Relaxed structures: CeLaTa2Te2

In CeLaTa2Te2, every Te atom was replaced by S or Se. Each began in the structure of CeLaTa2Te2, and the atoms and the lattice relaxed within its symmetry.

CeLaTa2Se2 (P4mm), held on the lattice of CeLaTa2Te2, spin-polarized, relaxed in PBE (GPAW):
{"group": "P4mm", "cell": {"a": 4.152, "c": 10.272}, "sites": [["Ce", "1a", 0, 0, 0.704], ["La", "1b", 0.5, 0.5, 0.258], ["Se", "1a", 0, 0, 0.3752], ["Se", "1b", 0.5, 0.5, 0.7637], ["Ta", "2c", 0, 0.5, 0.9495]]}
